Cubic Ag2CdPb from first principles

Ag2CdPb was built from Li2CdSb (Fm-3m) by replacing Sb by Pb, then replacing Li by Ag.

PBEsol: plane-wave DFT (VASP), gave the structure
PET-OMat-S: machine-learned potential, relaxed for itself
r2SCAN: meta-GGA DFT (VASP), relaxed for itself
LDA: plane-wave DFT (Quantum ESPRESSO), relaxed for itself

Computing times, on virtual CPUs of a shared server
Method | k-points | One run
PBEsol (VASP) | 9×9×9 | not given
LDA (Quantum ESPRESSO) | 9×9×9 | 3.4 min on 1 CPU
r2SCAN (VASP) | 9×9×9 | not given
PET-OMat-S | n/a | under 1 s on 1 CPU
One run is the wall time to compute the 4-atom cell from scratch, at fixed geometry with those k-points, plus any analysis of its bands, orbitals and charges, which differs between methods.

A machine-learned potential finds that this structure, once disturbed, distorts and gains at least 46 meV per atom. The density of states is a broadened average over interpolated bands, and can be 20% or more from the value at the Fermi level itself. The Fermi velocity is from interpolated bands, which at times puts it 10 to 20% too low.

{"space_group": "Fm-3m (No. 225)", "abc_angstrom": [6.925, 6.925, 6.925], "angles": [90, 90, 90], "sites": [["Ag", "8c", 0.25, 0.25, 0.25], ["Cd", "4a", 0, 0, 0], ["Pb", "4b", 0, 0, 0.5]]}

At 0 K, PBEsol finds almost no stiffness against one strain. In PBEsol it is unstable against its elements.

Property | Method and value
Formation energy (eV/atom) | PBEsol gives 0.097, PET-OMat-S gives 0.069, LDA gives 0.108
Volume per atom (Å³) | PBEsol gives 20.75, PET-OMat-S gives 22.22, r2SCAN gives 21.49, LDA gives 19.85
Density of states at E_F (states/eV per atom) | PBEsol gives 0.32, r2SCAN gives 0.31, LDA gives 0.32
Highest phonon at Γ (cm⁻¹) | PBEsol gives 99, PET-OMat-S gives 89
Mean Fermi velocity (10⁵ m/s) | PBEsol gives 11.8, r2SCAN gives 12.5, LDA gives 11.8

It has no band gap in PBEsol.